Relaxed structures from a DFT study of InP (F-43m) with C on 3.12% of the P sites (6.1×10²⁰ cm⁻³); periodic array of neutral dopants, at the undoped r2SCAN+rVV10 lattice

They can include metastable forms, forms that only their symmetry keeps from distorting, and reference structures, such as a clean host or a free molecule. Many lattices were held, and may come from another functional.

A doped cell (1 C, 32 In and 31 P atoms), relaxed in r2SCAN on the undoped crystal's lattice:
64
Lattice="11.7714 0 0 0 11.7714 0 0 0 11.7714" pbc="T T T"
P 1.471 1.471 1.471
P 7.358 1.472 1.471
P 4.408 4.409 1.473
P 10.306 4.41 1.47
P 1.472 7.358 1.471
P 7.356 7.356 1.472
P 4.409 10.305 1.47
P 10.305 10.305 1.473
In 8.831 5.883 2.946
In 5.882 8.831 2.946
In 2.942 0.001 2.961
In 8.853 0.013 2.967
In 0.001 2.941 2.961
In 5.862 2.93 2.967
In 2.93 5.862 2.967
In 0.013 8.853 2.967
P 7.355 4.409 4.42
P 4.409 7.355 4.42
P 10.306 7.36 4.419
P 7.359 10.305 4.419
P 4.365 1.49 4.462
P 10.349 1.453 4.463
P 1.489 4.366 4.462
P 1.452 10.349 4.464
In 5.867 0.001 5.886
In 8.846 2.941 5.887
In 0.001 5.868 5.887
In 5.862 5.862 5.899
In 2.941 8.847 5.887
In 8.853 8.854 5.898
In 0.186 0.188 6.073
In 2.756 2.758 6.071
P 4.365 4.366 7.339
P 10.349 10.35 7.339
C 1.472 1.472 7.357
P 7.357 1.47 7.358
P 10.349 4.365 7.375
P 1.471 7.357 7.357
P 7.358 7.358 7.357
P 4.365 10.349 7.375
In 2.756 0.186 8.642
In 0.187 2.757 8.641
In 8.848 0.001 8.828
In 5.867 2.942 8.828
In 2.942 5.867 8.828
In 8.853 5.862 8.815
In 0.001 8.847 8.827
In 5.862 8.854 8.815
P 4.365 1.453 10.251
P 10.349 1.491 10.251
P 1.453 4.365 10.251
P 7.359 4.409 10.294
P 4.41 7.359 10.294
P 10.305 7.355 10.295
P 1.489 10.349 10.251
P 7.356 10.305 10.295
In 5.862 0.013 11.748
In 8.853 2.931 11.747
In 0.013 5.862 11.747
In 2.931 8.853 11.747
In 0.001 0.001 11.753
In 2.941 2.941 11.753
In 5.883 5.882 11.768
In 8.831 8.831 11.769
